Relaxed structures: CO2

In CO2, every O atom was replaced by S, Se or Te. Each began in the structure of CO2, and the atoms and the lattice relaxed within its symmetry.

CO2 (Pbcn), relaxed in LDA (VASP):
{"group": "Pbcn", "cell": {"a": 4.587, "b": 5.968, "c": 5.405}, "sites": [["C", "4c", 0, 0.3541, 0.75], ["O", "8d", 0.2112, 0.3553, 0.8707]]}

CS2 (Pbcn), relaxed in r2SCAN+D3(BJ) (our DFT code):
{"group": "Pbcn", "cell": {"a": 5.873, "b": 7.693, "c": 6.998}, "sites": [["C", "4c", 0, 0.3624, 0.75], ["S", "8d", 0.2249, 0.3611, 0.8662]]}

CS2 (Pbcn), relaxed in rVV10 (our DFT code):
{"group": "Pbcn", "cell": {"a": 5.787, "b": 7.537, "c": 6.97}, "sites": [["C", "4c", 0, 0.3626, 0.75], ["S", "8d", 0.2302, 0.361, 0.8675]]}

CS2 (Pbcn), relaxed in LDA (VASP):
{"group": "Pbcn", "cell": {"a": 5.555, "b": 7.264, "c": 6.659}, "sites": [["C", "4c", 0, 0.363, 0.75], ["S", "8d", 0.2356, 0.3604, 0.8742]]}

CSe2 (Pbcn), relaxed in r2SCAN+D3(BJ) (our DFT code):
{"group": "Pbcn", "cell": {"a": 6.106, "b": 7.996, "c": 7.299}, "sites": [["C", "4c", 0, 0.3607, 0.75], ["Se", "8d", 0.2328, 0.3579, 0.8753]]}

CSe2 (Pbcn), relaxed in rVV10 (our DFT code):
{"group": "Pbcn", "cell": {"a": 6.015, "b": 7.837, "c": 7.269}, "sites": [["C", "4c", 0, 0.3611, 0.75], ["Se", "8d", 0.2393, 0.3571, 0.878]]}

CSe2 (Pbcn), relaxed in LDA (VASP):
{"group": "Pbcn", "cell": {"a": 5.782, "b": 7.571, "c": 6.952}, "sites": [["C", "4c", 0, 0.3617, 0.75], ["Se", "8d", 0.2449, 0.3561, 0.8842]]}

CTe2 (Pbcn), relaxed in r2SCAN+D3(BJ) (our DFT code):
{"group": "Pbcn", "cell": {"a": 6.51, "b": 8.373, "c": 7.692}, "sites": [["C", "4c", 0, 0.3627, 0.75], ["Te", "8d", 0.2426, 0.3562, 0.888]]}

CTe2 (Pbcn), relaxed in rVV10 (our DFT code):
{"group": "Pbcn", "cell": {"a": 6.43, "b": 8.235, "c": 7.631}, "sites": [["C", "4c", 0, 0.3653, 0.75], ["Te", "8d", 0.2486, 0.3559, 0.8915]]}

CTe2 (Pbcn), relaxed in LDA (VASP):
{"group": "Pbcn", "cell": {"a": 6.15, "b": 7.862, "c": 7.214}, "sites": [["C", "4c", 0, 0.3706, 0.75], ["Te", "8d", 0.2438, 0.1445, 0.3997]]}
